Relaxed structures: TiS5

Sheets with different numbers of (010) layers were taken from layered TiS5, stacked as in the bulk. Each sheet stands free in vacuum, and its atoms and in-plane lattice relaxed.

TiS5 (Cmcm), relaxed in rVV10:
{"group": "Cmcm", "cell": {"a": 3.396, "b": 12.829, "c": 11.519}, "sites": [["S", "4c", 0, 0.1789, 0.25], ["S", "8f", 0, 0.2803, 0.5575], ["S", "8f", 0, 0.4372, 0.1596], ["Ti", "4c", 0, 0.1801, 0.75]]}

TiS5 (Cmcm), relaxed in HSE06+D3(BJ):
{"group": "Cmcm", "cell": {"a": 3.295, "b": 12.428, "c": 11.124}, "sites": [["S", "4c", 0, 0.1784, 0.25], ["S", "8f", 0, 0.2801, 0.5574], ["S", "8f", 0, 0.4395, 0.158], ["Ti", "4c", 0, 0.179, 0.75]]}

A sheet of TiS5 (Cmcm), 1 layer, relaxed in r2SCAN+D3(BJ):
12
Lattice="11.33 0 0 0 3.3514 0 0 0 17.8039" pbc="T T F"
S 1.805 1.676 6.506
S 3.86 1.676 6.506
Ti 2.833 0 7.997
S 8.498 0 8.023
S 6.32 1.676 8.531
S 10.675 1.676 8.531
S 0.655 0 9.273
S 5.01 0 9.273
S 2.833 1.676 9.781
Ti 8.498 1.676 9.807
S 7.47 0 11.298
S 9.525 0 11.298

A sheet of TiS5 (Cmcm), 1 layer, relaxed in rVV10:
12
Lattice="11.5233 0 0 0 3.3983 0 0 0 17.8039" pbc="T T F"
S 1.839 1.699 6.498
S 3.922 1.699 6.498
Ti 2.881 0 8.003
S 8.642 0 7.991
S 6.427 1.699 8.514
S 10.858 1.699 8.514
S 0.666 0 9.29
S 5.096 0 9.29
S 2.881 1.699 9.813
Ti 8.642 1.699 9.801
S 7.601 0 11.306
S 9.684 0 11.306

A sheet of TiS5 (Cmcm), 1 layer, relaxed in HSE06+D3(BJ):
12
Lattice="11.1965 0 0 0 3.3003 0 0 0 17.8039" pbc="T T F"
S 1.775 1.65 6.55
S 3.823 1.65 6.55
Ti 2.799 0 8.032
S 8.397 0 7.997
S 6.238 1.65 8.523
S 10.556 1.65 8.523
S 0.64 0 9.281
S 4.958 0 9.281
S 2.799 1.65 9.806
Ti 8.397 1.65 9.771
S 7.373 0 11.254
S 9.421 0 11.254

A sheet of TiS5 (Cmcm), 2 layers, relaxed in r2SCAN+D3(BJ):
24
Lattice="11.309 0 0 0 3.3499 0 0 0 24.218" pbc="T T F"
S 1.8 1.675 6.513
S 3.854 1.675 6.513
Ti 2.827 0 8.005
S 8.482 0 8.03
S 6.313 1.675 8.537
S 10.651 1.675 8.537
S 0.649 0 9.278
S 5.005 0 9.278
S 2.827 1.675 9.785
Ti 8.482 1.675 9.82
S 7.455 0 11.306
S 9.508 0 11.306
S 1.801 0 12.912
S 3.854 0 12.912
Ti 2.827 1.675 14.399
S 8.482 1.675 14.433
S 6.304 0 14.94
S 10.66 0 14.94
S 0.658 1.675 15.681
S 4.996 1.675 15.681
S 2.827 0 16.188
Ti 8.482 0 16.213
S 7.455 1.675 17.705
S 9.509 1.675 17.705

A sheet of TiS5 (Cmcm), 2 layers, relaxed in rVV10:
24
Lattice="11.5071 0 0 0 3.399 0 0 0 24.218" pbc="T T F"
S 1.835 1.7 6.49
S 3.918 1.7 6.49
Ti 2.877 0 7.996
S 8.63 0 7.985
S 6.423 1.7 8.507
S 10.838 1.7 8.507
S 0.66 0 9.282
S 5.094 0 9.282
S 2.877 1.7 9.802
Ti 8.63 1.7 9.801
S 7.588 0 11.303
S 9.672 0 11.303
S 1.835 0 12.915
S 3.919 0 12.915
Ti 2.877 1.7 14.417
S 8.63 1.7 14.416
S 6.413 0 14.936
S 10.847 0 14.936
S 0.669 1.7 15.711
S 5.084 1.7 15.711
S 2.877 0 16.233
Ti 8.63 0 16.222
S 7.589 1.7 17.728
S 9.672 1.7 17.728

A sheet of TiS5 (Cmcm), 2 layers, relaxed in HSE06+D3(BJ):
24
Lattice="11.1628 0 0 0 3.298 0 0 0 24.218" pbc="T T F"
S 1.767 1.649 6.642
S 3.814 1.649 6.642
Ti 2.791 0 8.125
S 8.372 0 8.094
S 6.225 1.649 8.62
S 10.52 1.649 8.62
S 0.634 0 9.373
S 4.947 0 9.373
S 2.791 1.649 9.89
Ti 8.372 1.649 9.875
S 7.349 0 11.348
S 9.395 0 11.348
S 1.768 0 12.87
S 3.814 0 12.87
Ti 2.791 1.649 14.343
S 8.372 1.649 14.328
S 6.216 0 14.845
S 10.528 0 14.845
S 0.643 1.649 15.599
S 4.938 1.649 15.599
S 2.791 0 16.124
Ti 8.372 0 16.093
S 7.348 1.649 17.577
S 9.396 1.649 17.577

A sheet of TiS5 (Cmcm), 3 layers, relaxed in r2SCAN+D3(BJ):
36
Lattice="11.301 0 0 0 3.3492 0 0 0 30.6321" pbc="T T F"
S 1.798 1.675 6.511
S 3.852 1.675 6.511
Ti 2.825 0 8.003
S 8.476 0 8.03
S 6.309 1.675 8.537
S 10.643 1.675 8.537
S 0.65 0 9.277
S 5.001 0 9.277
S 2.825 1.675 9.784
Ti 8.476 1.675 9.82
S 7.449 0 11.306
S 9.502 0 11.306
S 1.799 0 12.919
S 3.852 0 12.919
Ti 2.825 1.675 14.406
S 8.476 1.675 14.441
S 6.303 0 14.947
S 10.648 0 14.947
S 0.653 1.675 15.685
S 4.998 1.675 15.685
S 2.825 0 16.191
Ti 8.476 0 16.226
S 7.449 1.675 17.713
S 9.502 1.675 17.713
S 1.799 1.675 19.326
S 3.852 1.675 19.326
Ti 2.825 0 20.812
S 8.476 0 20.848
S 6.3 1.675 21.355
S 10.651 1.675 21.355
S 0.658 0 22.095
S 4.992 0 22.095
S 2.825 1.675 22.602
Ti 8.476 1.675 22.629
S 7.449 0 24.121
S 9.503 0 24.121

A sheet of TiS5 (Cmcm), 3 layers, relaxed in rVV10:
36
Lattice="11.4985 0 0 0 3.3996 0 0 0 30.6321" pbc="T T F"
S 1.833 1.7 6.485
S 3.916 1.7 6.485
Ti 2.875 0 7.991
S 8.624 0 7.981
S 6.419 1.7 8.503
S 10.829 1.7 8.503
S 0.66 0 9.277
S 5.089 0 9.277
S 2.875 1.7 9.797
Ti 8.624 1.7 9.798
S 7.582 0 11.299
S 9.666 0 11.299
S 1.833 0 12.908
S 3.917 0 12.908
Ti 2.875 1.7 14.411
S 8.624 1.7 14.411
S 6.413 0 14.93
S 10.835 0 14.93
S 0.664 1.7 15.703
S 5.086 1.7 15.703
S 2.875 0 16.221
Ti 8.624 0 16.221
S 7.582 1.7 17.724
S 9.666 1.7 17.724
S 1.832 1.7 19.333
S 3.917 1.7 19.333
Ti 2.875 0 20.834
S 8.624 0 20.835
S 6.409 1.7 21.355
S 10.839 1.7 21.355
S 0.67 0 22.129
S 5.08 0 22.129
Ti 8.624 1.7 22.641
S 2.875 1.7 22.651
S 7.583 0 24.147
S 9.665 0 24.147

A sheet of TiS5 (Cmcm), 3 layers, relaxed in HSE06+D3(BJ):
36
Lattice="11.1502 0 0 0 3.2967 0 0 0 30.6321" pbc="T T F"
S 1.764 1.648 6.737
S 3.811 1.648 6.737
Ti 2.788 0 8.22
S 8.363 0 8.192
S 6.219 1.648 8.716
S 10.507 1.648 8.716
S 0.634 0 9.47
S 4.941 0 9.47
S 2.788 1.648 9.986
Ti 8.363 1.648 9.974
S 7.34 0 11.447
S 9.386 0 11.447
S 1.765 0 12.962
S 3.81 0 12.962
Ti 2.788 1.648 14.436
S 8.363 1.648 14.425
S 6.214 0 14.942
S 10.511 0 14.942
S 0.639 1.648 15.69
S 4.936 1.648 15.69
S 2.788 0 16.207
Ti 8.363 0 16.196
S 7.34 1.648 17.67
S 9.385 1.648 17.67
S 1.765 1.648 19.185
S 3.811 1.648 19.185
S 8.363 0 20.646
Ti 2.788 0 20.658
S 6.209 1.648 21.162
S 10.516 1.648 21.162
S 0.644 0 21.916
S 4.932 0 21.916
S 2.788 1.648 22.44
Ti 8.363 1.648 22.412
S 7.339 0 23.895
S 9.386 0 23.895
